Trigonal CaCu2AsSb from first principles

CaCu2AsSb was built from CaMg2AsSb (P3m1) by replacing Mg by Cu.

PBEsol: plane-wave DFT (VASP), gave the structure
PET-OMat-S: machine-learned potential, relaxed for itself
r2SCAN: meta-GGA DFT (VASP), relaxed for itself
optPBE-vdW: plane-wave DFT (VASP), relaxed for itself

Computing times, on virtual CPUs of a shared Intel Xeon server
Method | k-points | One run
PBEsol (VASP) | 10×10×5 | 73 s on 1 CPU
optPBE-vdW (VASP) | 10×10×5 | 2.2 min on 1 CPU
r2SCAN (VASP) | 10×10×5 | 3.7 min on 2 CPUs
HSE06 (VASP) | 6×6×3 | 5.7 min on 16 CPUs
PET-OMat-S | n/a | under 1 s on 1 CPU
One run is the wall time to compute the 5-atom cell from scratch, at fixed geometry with those k-points, plus any analysis of its bands, orbitals and charges, which differs between methods.

PBEsol: This metal's shear constants change too much with the k-mesh or smearing to give. optPBE-vdW is a nonlocal van der Waals functional whose exchange was fitted to molecular dimers. The density of states is a broadened average over interpolated bands, and can be 20% or more from the value at the Fermi level itself.

The crystal is trigonal (P3m1). Its primitive cell in POSCAR format:
CaCu2AsSb
1.0
3.9762 0 0
-1.9881 3.4435 0
0 0 7.5271
Cu Ca As Sb
2 1 1 1
Direct
0.3333 0.6667 0.369
0.6667 0.3333 0.565
0 0 0.0251
0.6667 0.3333 0.2568
0.3333 0.6667 0.719

Formation energy (eV/atom): PBEsol gives −0.355, PET-OMat-S gives −0.349, r2SCAN gives −0.437, optPBE-vdW gives −0.367
Volume per atom (Å³): PBEsol gives 20.61, PET-OMat-S gives 21.58, r2SCAN gives 21.19, optPBE-vdW gives 21.94
Bulk modulus (GPa): PBEsol gives 65, PET-OMat-S gives 55, r2SCAN gives 64, optPBE-vdW gives 56
Density of states at E_F (states/eV per atom): PBEsol gives 0.44, r2SCAN gives 0.45, optPBE-vdW gives 0.50
Highest phonon at Γ (cm⁻¹): PBEsol gives 259, PET-OMat-S gives 233, r2SCAN gives 253, optPBE-vdW gives 233

It has no band gap in PBEsol, and the states at the Fermi level are mainly Cu d and As p.

At 0 K, PBEsol finds no imaginary vibration at the zone centre.